Ti12FeCo3 (C2/m)

This crystal was modelled from Ti3Fe (Immm) by replacing 75% of the Fe by Co in an ordered pattern.

How was it computed?
The geometry is from r2SCAN (VASP, 450 eV cutoff) under symmetry constraints. Values from PBEsol (VASP) and the machine-learned potential MACE-MPA-0 follow a separate relaxation.

Computing times, on virtual CPUs of a shared Intel Xeon server
Method | k-points | One run
r2SCAN (VASP) | 6×5×5 | 5.6 min on 16 CPUs
PBEsol (VASP) | 6×5×5 | 2.6 min on 8 CPUs
MACE-MPA-0 | n/a | under 1 s on 1 CPU
One run is the wall time to compute the 16-atom cell from scratch, at fixed geometry with those k-points, plus any analysis of its bands, orbitals and charges, which differs between methods.

The properties listed below are for a state with no moment on Co or Fe. The density of states is a broadened average over interpolated bands, and can be 20% or more from the value at the Fermi level itself.

Where are the atoms?
The crystal is monoclinic (C2/m). Its primitive cell in POSCAR format:
Ti12FeCo3
1.0
-3.0607 -4.3844 0
-4.5899 2.1915 -4.4171
4.5899 -2.1915 -4.4171
Ti Co Fe
12 3 1
Direct
0.0038 0.9962 0.0038
0.25 0.25 0.75
0.4962 0.5038 0.4962
0.75 0.75 0.25
0.6276 0.3486 0.0984
0.8724 0.5984 0.8486
0.1282 0.8533 0.5984
0.3718 0.0984 0.3533
0.1282 0.4016 0.1467
0.3718 0.6467 0.9016
0.6276 0.9016 0.6514
0.8724 0.1514 0.4016
0.75 0.25 0.75
0.0025 0.5027 0.4973
0.4975 0.9973 0.0027
0.25 0.75 0.25

What does the calculation predict?
Property | Method and value
Formation energy (eV/atom) | r2SCAN gives −0.121, PBEsol gives −0.208, MACE-MPA-0 gives −0.199
Volume per atom (Å³) | r2SCAN gives 14.81, PBEsol gives 14.30, MACE-MPA-0 gives 14.76
Bulk modulus (GPa) | MACE-MPA-0 gives 134
Density of states within 0.4 eV of E_F (states/eV per atom) | r2SCAN gives 1.10, PBEsol gives 1.19

It has no band gap in r2SCAN, and the states at the Fermi level are mainly Ti d. The force field EAM disagrees on the volume per atom, giving 16.00 Å³.

What is known of its stability?
At 0 K, MACE-MPA-0 finds no imaginary vibration in a supercell of 32 atoms.